Computed properties of Be2Zn3CdSeS3Te2 (P1)

This crystal was derived from MgZn2Se2Te (Cm; itself made from ZnSe by substitution) by replacing 25% of the Zn by Cd in an ordered pattern, then replacing Mg by Be, then replacing 75% of the Se by S in an ordered pattern.

How was it computed?
Our DFT code relaxed the cell in r2SCAN, with our DFT code's soft PAW datasets, plane waves to 500 eV, Gaussian smearing of 0.02 eV. A copy was also relaxed with the hybrid HSE06 (our DFT code).

Computing times, on virtual CPUs of a shared AMD EPYC server
Method | k-points | One run
r2SCAN (our DFT code) | 5×5×4 | 2.9 min on 1 CPU
r2SCAN+SOC (our DFT code) | 5×5×4 | 4 min on 6 CPUs
HSE06 (our DFT code) | 3×3×3 | 85 s on 2 CPUs
One run is the wall time to compute the 12-atom cell from scratch, at fixed geometry with those k-points, plus any analysis of its bands, orbitals and charges, which differs between methods. Semilocal runs correct the energies, forces and stresses of HSE06 (our DFT code) for a coarse k-mesh, and a single run's time leaves them out.

Spin-orbit coupling is left out of the properties listed below, though the crystal holds Te. The formation energy's elemental references include the S8 molecule. The HSE06 k-mesh is coarse, which can put its gap about 0.05 eV off.

Where are the atoms?
The crystal is triclinic (P1). Its primitive cell in POSCAR format:
Be2Zn3CdSeS3Te2
1.0
6.6118 -1.9657 -0.0289
4.1855 1.968 5.0101
-2.4284 -3.9364 5.0401
Be Cd Zn S Se Te
2 1 3 3 1 2
Direct
0.0239 0.9957 0.9893
0.5141 0.5107 0.4889
0.6475 0.6521 0.9869
0.1607 0.1335 0.5034
0.3222 0.3603 0.0177
0.8181 0.8553 0.52
0.3478 0.6442 0.1458
0.867 0.1396 0.6422
0.535 0.775 0.5939
0.0599 0.2542 0.1229
0.2251 0.456 0.6181
0.7288 0.9736 0.121

What does the calculation predict?
Property | Method and value
Band gap (eV) | r2SCAN gives 1.95, HSE06 gives 2.32
Formation energy (eV/atom) | r2SCAN gives −0.761, HSE06 gives −0.757
Volume per atom (Å³) | r2SCAN gives 21.81, HSE06 gives 21.92
Mean static permittivity | r2SCAN gives 9.9

In r2SCAN the gap is nearly direct in this ordered cell; the valence edge is mainly Te p. Local-orbital WC in the program GPAW disagrees on the band gap, giving 1.34 eV.

What is known of its stability?
At 0 K, r2SCAN finds no imaginary vibration at the zone centre. Its r2SCAN energy of mixing from Be2Zn3CdSe4Te2 and Be2Zn3CdS4Te2 in the P1 structure is +10 meV/atom.